Zr2CdC (P63/mmc)

This crystal was built from Zr2InC (P63/mmc) by replacing In by Cd.

How was it computed?
Our DFT code relaxed the cell in r2SCAN, with our DFT code's soft PAW datasets, plane waves to 500 eV, Gaussian smearing of 0.1 eV. A copy was also relaxed with PBEsol (our DFT code).

Computing times, on virtual CPUs of a shared AMD EPYC server
Method | k-points | One run
r2SCAN (our DFT code) | 14×14×3 | 40 s on 1 CPU
PBEsol (our DFT code) | 14×14×3 | 28 s on 1 CPU
mBEEF (VASP) | 14×14×3 | not given
MS2 (GPAW) | 14×14×3 | not given
HSE06 (our DFT code) | 11×11×3 | 36 s on 8 CPUs
One run is the wall time to compute the 8-atom cell from scratch, at fixed geometry with those k-points, plus any analysis of its bands, orbitals and charges, which differs between methods.

The formation energy's elemental references include diamond-cubic C. The resistivity is only the part that phonons cause in a perfect, ordered crystal, by the Boltzmann equation with harmonic phonons and no thermal expansion. In tests, half of 74 compounds measured 1.1 to 2 times r2SCAN's value, or 1.2 to 2.1 times PBEsol's, in part from their defects. A quarter measured more, carbides often several times as much, and a few about a third less than was computed. The mean over directions is the inverse of the mean conductivity, and is near a polycrystal's value.

Where are the atoms?
The crystal is hexagonal (P63/mmc). Its primitive cell in POSCAR format:
Zr2CdC
1.0
3.3316 0 0
-1.6658 2.8852 0
0 0 15.3011
C Zr Cd
2 4 2
Direct
0 0 0
0 0 0.5
0.3333 0.6667 0.5819
0.6667 0.3333 0.4181
0.6667 0.3333 0.0819
0.3333 0.6667 0.9181
0.3333 0.6667 0.25
0.6667 0.3333 0.75

What does the calculation predict?
Method | Formation energy (eV/atom) | Volume per atom (Å³) | Resistivity from phonons at 300 K (mean over directions), in μΩ cm | Bulk modulus (GPa)
r2SCAN | −0.660 | 18.38 | 27.5 | n/a
PBEsol | −0.599 | 17.81 | 39.0 | 113

It has no band gap in r2SCAN, and the states at the Fermi level are mainly Zr d. It has none in HSE06 either.

What is known of its stability?
At 0 K, r2SCAN finds no imaginary vibration in a supercell of 256 atoms.